Relaxed structures: Be3CdZn2Te6

In Be3CdZn2Te6, every Te atom was replaced by S or Se. Each began in the structure of Be3CdZn2Te6, and the atoms and the lattice relaxed within its symmetry.

Be3CdZn2Te6 (P3m1), relaxed in PBEsol (our DFT code):
{"group": "P3m1", "cell": {"a": 4.149, "c": 20.813}, "sites": [["Be", "1a", 0, 0, 0.1676], ["Be", "1a", 0, 0, 0.4931], ["Be", "1c", "2/3", "1/3", 0.0135], ["Cd", "1a", 0, 0, 0.8446], ["Te", "1a", 0, 0, 0.2843], ["Te", "1a", 0, 0, 0.6101], ["Te", "1a", 0, 0, 0.9776], ["Te", "1c", "2/3", "1/3", 0.1311], ["Te", "1c", "2/3", "1/3", 0.4573], ["Te", "1c", "2/3", "1/3", 0.7817], ["Zn", "1c", "2/3", "1/3", 0.3318], ["Zn", "1c", "2/3", "1/3", 0.6571]]}

Be3CdZn2Te6 (P3m1), relaxed in LDA (GPAW):
{"group": "P3m1", "cell": {"a": 4.1, "c": 20.546}, "sites": [["Be", "1a", 0, 0, 0.1677], ["Be", "1a", 0, 0, 0.4934], ["Be", "1c", "2/3", "1/3", 0.0128], ["Cd", "1a", 0, 0, 0.8441], ["Te", "1a", 0, 0, 0.2849], ["Te", "1a", 0, 0, 0.6109], ["Te", "1a", 0, 0, 0.9768], ["Te", "1c", "2/3", "1/3", 0.1309], ["Te", "1c", "2/3", "1/3", 0.4573], ["Te", "1c", "2/3", "1/3", 0.7818], ["Zn", "1c", "2/3", "1/3", 0.332], ["Zn", "1c", "2/3", "1/3", 0.6574]]}

Be3CdZn2Te6 (P3m1), relaxed in r2SCAN+D3(BJ)-ATM (our DFT code):
{"group": "P3m1", "cell": {"a": 4.166, "c": 20.924}, "sites": [["Be", "1a", 0, 0, 0.1681], ["Be", "1a", 0, 0, 0.4934], ["Be", "1c", "2/3", "1/3", 0.0138], ["Cd", "1a", 0, 0, 0.8443], ["Te", "1a", 0, 0, 0.2846], ["Te", "1a", 0, 0, 0.6102], ["Te", "1a", 0, 0, 0.9773], ["Te", "1c", "2/3", "1/3", 0.1311], ["Te", "1c", "2/3", "1/3", 0.4571], ["Te", "1c", "2/3", "1/3", 0.7812], ["Zn", "1c", "2/3", "1/3", 0.3319], ["Zn", "1c", "2/3", "1/3", 0.6569]]}

Be3CdZn2Te6 (P3m1), relaxed in OFR2 (VASP):
{"group": "P3m1", "cell": {"a": 4.157, "c": 20.859}, "sites": [["Be", "1a", 0, 0, 0.1681], ["Be", "1a", 0, 0, 0.4934], ["Be", "1c", "2/3", "1/3", 0.0135], ["Cd", "1a", 0, 0, 0.8441], ["Te", "1a", 0, 0, 0.285], ["Te", "1a", 0, 0, 0.6105], ["Te", "1a", 0, 0, 0.9771], ["Te", "1c", "2/3", "1/3", 0.1311], ["Te", "1c", "2/3", "1/3", 0.4571], ["Te", "1c", "2/3", "1/3", 0.7813], ["Zn", "1c", "2/3", "1/3", 0.3319], ["Zn", "1c", "2/3", "1/3", 0.657]]}

Be3CdZn2S6 (P3m1), relaxed in PBEsol (our DFT code):
{"group": "P3m1", "cell": {"a": 3.631, "c": 18.314}, "sites": [["Be", "1a", 0, 0, 0.1681], ["Be", "1a", 0, 0, 0.4918], ["Be", "1c", "2/3", "1/3", 0.0183], ["Cd", "1a", 0, 0, 0.8476], ["S", "1a", 0, 0, 0.2819], ["S", "1a", 0, 0, 0.6057], ["S", "1a", 0, 0, 0.983], ["S", "1c", "2/3", "1/3", 0.1327], ["S", "1c", "2/3", "1/3", 0.4567], ["S", "1c", "2/3", "1/3", 0.7787], ["Zn", "1c", "2/3", "1/3", 0.3312], ["Zn", "1c", "2/3", "1/3", 0.6544]]}

Be3CdZn2Se6 (P3m1), relaxed in PBEsol (our DFT code):
{"group": "P3m1", "cell": {"a": 3.83, "c": 19.276}, "sites": [["Be", "1a", 0, 0, 0.1678], ["Be", "1a", 0, 0, 0.4922], ["Be", "1c", "2/3", "1/3", 0.0165], ["Cd", "1a", 0, 0, 0.8465], ["Se", "1a", 0, 0, 0.2827], ["Se", "1a", 0, 0, 0.6073], ["Se", "1a", 0, 0, 0.9811], ["Se", "1c", "2/3", "1/3", 0.1321], ["Se", "1c", "2/3", "1/3", 0.4571], ["Se", "1c", "2/3", "1/3", 0.78], ["Zn", "1c", "2/3", "1/3", 0.3314], ["Zn", "1c", "2/3", "1/3", 0.6554]]}

Be3CdZn2Se6 (P3m1), relaxed in LDA (GPAW):
{"group": "P3m1", "cell": {"a": 3.79, "c": 19.068}, "sites": [["Be", "1a", 0, 0, 0.1679], ["Be", "1a", 0, 0, 0.4923], ["Be", "1c", "2/3", "1/3", 0.0159], ["Cd", "1a", 0, 0, 0.8462], ["Se", "1a", 0, 0, 0.2833], ["Se", "1a", 0, 0, 0.6078], ["Se", "1a", 0, 0, 0.9805], ["Se", "1c", "2/3", "1/3", 0.132], ["Se", "1c", "2/3", "1/3", 0.457], ["Se", "1c", "2/3", "1/3", 0.7799], ["Zn", "1c", "2/3", "1/3", 0.3315], ["Zn", "1c", "2/3", "1/3", 0.6555]]}

Be3CdZn2Se6 (P3m1), relaxed in r2SCAN+D3(BJ)-ATM (our DFT code):
{"group": "P3m1", "cell": {"a": 3.838, "c": 19.346}, "sites": [["Be", "1a", 0, 0, 0.1684], ["Be", "1a", 0, 0, 0.4925], ["Be", "1c", "2/3", "1/3", 0.0169], ["Cd", "1a", 0, 0, 0.8463], ["Se", "1a", 0, 0, 0.2829], ["Se", "1a", 0, 0, 0.6071], ["Se", "1a", 0, 0, 0.981], ["Se", "1c", "2/3", "1/3", 0.1322], ["Se", "1c", "2/3", "1/3", 0.4568], ["Se", "1c", "2/3", "1/3", 0.7794], ["Zn", "1c", "2/3", "1/3", 0.3315], ["Zn", "1c", "2/3", "1/3", 0.6551]]}

Be3CdZn2Se6 (P3m1), relaxed in OFR2 (VASP):
{"group": "P3m1", "cell": {"a": 3.84, "c": 19.338}, "sites": [["Be", "1a", 0, 0, 0.1684], ["Be", "1a", 0, 0, 0.4924], ["Be", "1c", "2/3", "1/3", 0.0166], ["Cd", "1a", 0, 0, 0.8461], ["Se", "1a", 0, 0, 0.2833], ["Se", "1a", 0, 0, 0.6074], ["Se", "1a", 0, 0, 0.9808], ["Se", "1c", "2/3", "1/3", 0.1322], ["Se", "1c", "2/3", "1/3", 0.4568], ["Se", "1c", "2/3", "1/3", 0.7794], ["Zn", "1c", "2/3", "1/3", 0.3316], ["Zn", "1c", "2/3", "1/3", 0.6551]]}
